Relaxed structures: ZrRuFeSn

The Fe and Ru atoms of ZrRuFeSn were arranged in different patterns on the sites that they share. All patterns used one cell of 16 atoms with 8 of these sites, and the atoms and the lattice relaxed.

ZrRuFeSn (P42/mmc), relaxed in r2SCAN:
{"group": "P4_2/mmc", "cell": {"a": 4.476, "c": 6.341}, "sites": [["Fe", "2e", 0, 0, 0.25], ["Ru", "2f", 0.5, 0.5, 0.25], ["Sn", "2d", 0, 0.5, 0.5], ["Zr", "2c", 0, 0.5, 0]]}

ZrRuFeSn (P42/mmc), relaxed in PBEsol:
{"group": "P4_2/mmc", "cell": {"a": 4.447, "c": 6.304}, "sites": [["Fe", "2e", 0, 0, 0.25], ["Ru", "2f", 0.5, 0.5, 0.25], ["Sn", "2d", 0, 0.5, 0.5], ["Zr", "2c", 0, 0.5, 0]]}

ZrRuFeSn (P-43m), relaxed in PBEsol:
{"group": "P-43m", "cell": {"a": 6.287}, "sites": [["Fe", "1b", 0.5, 0.5, 0.5], ["Fe", "3c", 0, 0.5, 0.5], ["Ru", "1a", 0, 0, 0], ["Ru", "3d", 0, 0, 0.5], ["Sn", "4e", 0.2547, 0.2547, 0.7453], ["Zr", "4e", 0.254, 0.254, 0.254]]}

ZrRuFeSn (P4/nmm), relaxed in r2SCAN:
{"group": "P4/nmm", "origin": 2, "cell": {"a": 4.471, "c": 6.33}, "sites": [["Fe", "2b", 0.25, 0.75, 0.5], ["Ru", "2a", 0.25, 0.75, 0], ["Sn", "2c", 0.25, 0.25, 0.7417], ["Zr", "2c", 0.25, 0.25, 0.2575]]}

ZrRuFeSn (P4/nmm), relaxed in PBEsol:
{"group": "P4/nmm", "origin": 2, "cell": {"a": 4.442, "c": 6.291}, "sites": [["Fe", "2b", 0.25, 0.75, 0.5], ["Ru", "2a", 0.25, 0.75, 0], ["Sn", "2c", 0.25, 0.25, 0.7408], ["Zr", "2c", 0.25, 0.25, 0.2579]]}
